Crystal record: KNaCu2S2 (Imm2)

This crystal was derived from KCuS (P63/mmc) by replacing 50% of the K by Na in an ordered pattern.

How was it computed?
The geometry is from HSE06 (VASP, 500 eV cutoff) under symmetry constraints. Values from r2SCAN (VASP) and the machine-learned potential PET-MAD-S 1.6+D3(BJ) follow a separate relaxation.

Computing times, on virtual CPUs of a shared AMD EPYC server
Method | k-points | One run
HSE06 (VASP) | 3×3×3 | 10 min on 16 CPUs
r2SCAN (VASP) | 6×6×6 | 4 min on 16 CPUs
SCAN+rVV10 (VASP) | 6×6×6 | 9.5 min on 6 CPUs
PET-MAD-S 1.6+D3(BJ) | n/a | under 1 s on 1 CPU
One run is the wall time to compute the 12-atom cell from scratch, at fixed geometry with those k-points, plus any analysis of its bands, orbitals and charges, which differs between methods. Semilocal runs correct the energies, forces and stresses of HSE06 (VASP) for a coarse k-mesh, and a single run's time leaves them out.

The formation energy's elemental references include the S8 molecule. The HSE06 k-mesh is coarse, which can put its gap about 0.1 eV off.

Where are the atoms?
The crystal is orthorhombic (Imm2). Its primitive cell in fractional coordinates:
a, b, c = 3.954, 6.91, 9.757 Å; α, β, γ = 110.74°, 78.31°, 90°
S 0.1332 0.2124 0.7336
S 0.6168 0.7288 0.7664
S 0.875 0.7909 0.25
S 0.375 0.2848 0.25
Na 0.9985 0.9907 0.003
Na 0.7515 0.2377 0.497
K 0.5005 0.4972 0.9991
K 0.2495 0.7481 0.5009
Cu 0.375 0.9582 0.25
Cu 0.875 0.4504 0.25
Cu 0.625 0.0504 0.7501
Cu 0.125 0.5503 0.7499

What does the calculation predict?
Method | Band gap (eV) | Formation energy (eV/atom) | Volume per atom (Å³) | Bulk modulus (GPa)
HSE06 | 1.41 | −0.791 | 20.28 | n/a
r2SCAN | 0.64 | −0.809 | 19.81 | n/a
PET-MAD-S 1.6+D3(BJ) | n/a | −0.864 | 19.28 | 48

In HSE06 the gap is direct in this ordered cell; the valence edge is mainly Cu d and S p. PBEsol in the program VASP disagrees on the band gap, giving 0.25 eV.

What is known of its stability?
At 0 K, PET-MAD-S 1.6+D3(BJ) finds no imaginary vibration in a supercell of 48 atoms. Its HSE06 energy of mixing from KCuS and NaCuS in the P63/mmc structure is +22 meV/atom.